Relaxed structures: Ga4P3Sb

Films of Ga4P3Sb with (010) faces were cut to different thicknesses. Each has the bulk's composition, and bare surfaces. Indices refer to the conventional cell of the ordered crystal (Cm). On the cubic axes of the simpler crystal in which P and Sb aren't told apart, (010) is of the type {110}. The in-plane lattice was held at the bulk's, and all atoms relaxed.

Ga4P3Sb (Cm), relaxed in HSE06:
{"group": "Cm", "cell": {"a": 13.199, "b": 3.98, "c": 6.903, "beta": 100.0}, "sites": [["Ga", "2a", 0.2462, 0.5, 0.2504], ["Ga", "2a", 0.2647, 0, 0.7549], ["Ga", "2a", 0.4914, 0, 0.4744], ["Ga", "2a", 0.4973, 0.5, 0.0193], ["P", "2a", 0.0618, 0.5, 0.1863], ["P", "2a", 0.3096, 0, 0.4304], ["P", "2a", 0.3154, 0.5, 0.9464], ["Sb", "2a", 0.0636, 0, 0.6879]]}

Ga4P3Sb (Cm), relaxed in r2SCAN:
{"group": "Cm", "cell": {"a": 13.174, "b": 3.972, "c": 6.89, "beta": 100.01}, "sites": [["Ga", "2a", 0.2461, 0.5, 0.2503], ["Ga", "2a", 0.2648, 0, 0.7549], ["Ga", "2a", 0.4913, 0, 0.4742], ["Ga", "2a", 0.4974, 0.5, 0.0195], ["P", "2a", 0.0618, 0.5, 0.1863], ["P", "2a", 0.3096, 0, 0.4304], ["P", "2a", 0.3155, 0.5, 0.9465], ["Sb", "2a", 0.0635, 0, 0.6878]]}

The (010) surface of Ga4P3Sb (Cm), 4.0 Å film, relaxed in HSE06:
16
Lattice="6.9021 0.002 0 -2.2875 13.0024 0 0 0 14.9818" pbc="T T F"
Sb 0.991 5.564 5.864
P 3.305 2.23 6.392
P -1.347 8.898 6.426
P 3.291 12.078 6.482
Ga 1.342 3.267 7.105
Ga -1.05 6.684 7.084
Ga 3.638 9.917 7.3
Ga 3.693 0.138 7.351
Ga 2.549 6.639 7.631
Ga 4.782 3.416 7.681
Ga 0.094 0.182 7.897
Ga 0.198 9.768 7.877
P 4.435 5.577 8.5
P -0.203 2.397 8.555
P 2.161 8.732 8.589
Sb -0.153 12.065 9.118

The (010) surface of Ga4P3Sb (Cm), 4.0 Å film, relaxed in PBEsol:
16
Lattice="6.8671 -0.002 0 -2.2834 12.9348 0 0 0 14.9818" pbc="T T F"
Sb 0.977 5.531 5.876
P 3.286 2.221 6.385
P -1.351 8.842 6.41
P 3.264 12.009 6.45
Ga 1.337 3.25 7.13
Ga -1.047 6.649 7.113
Ga 3.617 9.867 7.301
Ga 3.683 0.138 7.351
Ga 2.542 6.606 7.631
Ga 4.758 3.4 7.68
Ga 0.094 0.181 7.868
Ga 0.195 9.718 7.852
P 4.406 5.542 8.532
P -0.21 2.375 8.572
P 2.144 8.689 8.597
Sb -0.165 11.998 9.105

The (010) surface of Ga4P3Sb (Cm), 4.0 Å film, relaxed in r2SCAN:
16
Lattice="6.8896 -0.0003 0 -2.2877 12.9736 0 0 0 14.9818" pbc="T T F"
Sb 0.987 5.551 5.864
P 3.296 2.223 6.402
P -1.349 8.879 6.433
P 3.281 12.049 6.489
Ga 1.338 3.26 7.107
Ga -1.05 6.67 7.085
Ga 3.628 9.893 7.302
Ga 3.689 0.136 7.355
Ga 2.546 6.623 7.627
Ga 4.772 3.406 7.679
Ga 0.094 0.183 7.896
Ga 0.195 9.746 7.875
P -0.205 2.392 8.548
P 4.425 5.562 8.493
P 2.152 8.709 8.58
Sb -0.157 12.038 9.117

The (010) surface of Ga4P3Sb (Cm), 5.9 Å film, relaxed in HSE06:
24
Lattice="6.9021 0.002 0 -2.2875 13.0024 0 0 0 16.9615" pbc="T T F"
Sb 1.18 5.721 6.055
P 3.513 12.182 6.328
P 3.557 2.474 6.371
P -1.283 8.915 6.367
Ga 3.774 0.198 6.782
Ga -1.139 6.648 6.848
Ga 1.399 3.235 6.869
Ga 3.568 9.91 6.917
P -0.118 2.328 8.481
Ga 4.509 3.172 8.481
P 4.437 5.588 8.481
Ga 2.193 6.426 8.481
P 2.114 8.834 8.481
Ga -0.241 9.436 8.481
Sb -0.13 12.057 8.481
Ga 4.313 12.934 8.481
Ga 3.568 9.91 10.044
Ga 1.399 3.235 10.092
Ga -1.139 6.648 10.113
Ga 3.774 0.198 10.179
P 3.557 2.474 10.59
P -1.283 8.915 10.595
P 3.513 12.182 10.633
Sb 1.18 5.721 10.906

The (010) surface of Ga4P3Sb (Cm), 5.9 Å film, relaxed in PBEsol:
24
Lattice="6.8671 -0.002 0 -2.2834 12.9348 0 0 0 16.9615" pbc="T T F"
Sb 1.181 5.698 6.058
P 3.499 12.117 6.322
P 3.55 2.469 6.368
P -1.282 8.874 6.358
Ga 3.762 0.199 6.799
Ga 1.399 3.222 6.889
Ga -1.134 6.615 6.863
Ga 3.541 9.857 6.935
P -0.125 2.312 8.481
Ga 4.477 3.149 8.481
P 4.407 5.551 8.481
Ga 2.169 6.379 8.481
P 2.081 8.778 8.481
Ga -0.269 9.361 8.481
Sb -0.145 11.983 8.481
Ga 4.26 12.853 8.48
Ga 3.541 9.857 10.026
Ga 1.399 3.222 10.072
Ga -1.134 6.615 10.099
Ga 3.762 0.199 10.162
P 3.55 2.469 10.594
P -1.282 8.874 10.603
P 3.499 12.117 10.639
Sb 1.181 5.698 10.903

The (010) surface of Ga4P3Sb (Cm), 5.9 Å film, relaxed in r2SCAN:
24
Lattice="6.8896 -0.0003 0 -2.2877 12.9736 0 0 0 16.9615" pbc="T T F"
Sb 1.175 5.708 6.055
P 3.503 12.152 6.331
P 3.553 2.468 6.375
P -1.291 8.894 6.369
Ga 3.772 0.199 6.783
Ga -1.141 6.633 6.849
Ga 1.4 3.227 6.871
Ga 3.554 9.886 6.921
P -0.115 2.325 8.481
Ga 4.505 3.166 8.481
P 4.43 5.575 8.481
Ga 2.188 6.407 8.481
P 2.101 8.81 8.481
Ga -0.25 9.411 8.481
Sb -0.131 12.031 8.481
Ga 4.3 12.903 8.481
Ga 3.554 9.886 10.04
Ga 1.4 3.227 10.09
Ga -1.141 6.633 10.112
Ga 3.772 0.199 10.178
P 3.553 2.468 10.586
P -1.291 8.894 10.592
P 3.503 12.152 10.63
Sb 1.175 5.708 10.906

The (010) surface of Ga4P3Sb (Cm), 7.9 Å film, relaxed in HSE06:
32
Lattice="6.9021 0.002 0 -2.2875 13.0024 0 0 0 18.9411" pbc="T T F"
Sb 1.167 5.689 5.94
P 3.512 12.199 6.301
P 3.516 2.478 6.395
P -1.23 8.924 6.41
Ga 3.795 0.214 6.867
Ga 1.387 3.274 6.966
Ga -1.043 6.669 6.956
Ga 3.655 9.971 7.018
Ga 2.318 6.504 8.218
Ga 4.513 3.208 8.424
Ga -0.096 9.5 8.413
Ga 4.357 12.981 8.376
P -0.133 2.346 8.514
P 4.496 5.622 8.538
P 2.227 8.874 8.507
Sb -0.088 12.113 8.558
P 3.371 2.373 10.434
Sb 1.056 5.612 10.383
P -1.277 8.847 10.427
P 3.352 12.123 10.403
Ga 1.048 2.999 10.528
Ga 3.37 9.709 10.517
Ga 5.501 6.48 10.564
Ga 3.462 0.003 10.723
Ga 4.799 3.47 11.923
Ga 0.101 0.168 11.985
Ga 0.243 9.775 11.975
Ga 2.652 6.715 12.074
P -0.086 2.423 12.531
P 2.372 8.979 12.546
P 4.656 5.698 12.64
Sb 0.023 12.191 13.001

The (010) surface of Ga4P3Sb (Cm), 7.9 Å film, relaxed in PBEsol:
32
Lattice="6.8671 -0.002 0 -2.2834 12.9348 0 0 0 18.9411" pbc="T T F"
Sb 1.161 5.664 5.945
P 3.496 12.135 6.287
P 3.506 2.476 6.405
P -1.226 8.878 6.413
Ga 3.787 0.216 6.887
Ga 1.384 3.265 6.994
Ga -1.034 6.635 6.988
Ga 3.634 9.923 7.036
Ga 2.3 6.463 8.22
Ga 4.483 3.187 8.442
Ga -0.107 9.436 8.422
Ga 4.314 12.906 8.369
P -0.142 2.33 8.519
P 2.205 8.821 8.508
P 4.466 5.585 8.558
Sb -0.099 12.045 8.563
P 3.346 2.353 10.433
Sb 1.043 5.578 10.378
P -1.284 8.798 10.422
P 3.324 12.052 10.383
Ga 1.034 2.968 10.519
Ga 3.341 9.654 10.499
Ga 5.456 6.438 10.572
Ga 1.158 12.931 10.721
Ga 4.775 3.456 11.905
Ga 0.242 9.732 11.947
Ga 0.107 0.167 11.953
Ga 2.646 6.684 12.054
P -0.084 2.411 12.528
P 2.364 8.943 12.536
P 4.638 5.667 12.654
Sb 0.02 12.131 12.995

The (010) surface of Ga4P3Sb (Cm), 7.9 Å film, relaxed in r2SCAN:
32
Lattice="6.8896 -0.0003 0 -2.2877 12.9736 0 0 0 18.9411" pbc="T T F"
Sb 1.164 5.679 5.947
P 3.504 12.17 6.305
P 3.512 2.474 6.406
P -1.234 8.904 6.418
Ga 3.794 0.215 6.866
Ga 1.384 3.265 6.967
Ga -1.047 6.654 6.957
Ga 3.642 9.947 7.018
Ga 2.312 6.487 8.227
Ga 4.506 3.201 8.433
Ga -0.1 9.475 8.418
Ga 4.343 12.95 8.379
P -0.134 2.34 8.511
P 4.486 5.608 8.539
P 2.219 8.852 8.503
Sb -0.091 12.085 8.548
P 3.362 2.365 10.438
Sb 1.052 5.598 10.393
P -1.278 8.827 10.43
P 3.342 12.095 10.402
Ga 1.044 2.989 10.523
Ga 3.362 9.688 10.508
Ga 5.486 6.463 10.562
Ga 3.455 0 10.713
Ga 4.786 3.46 11.923
Ga 0.097 0.167 11.983
Ga 0.24 9.752 11.974
Ga 2.65 6.702 12.075
P -0.09 2.417 12.523
P 2.368 8.961 12.535
P 4.647 5.683 12.636
Sb 0.02 12.166 12.994
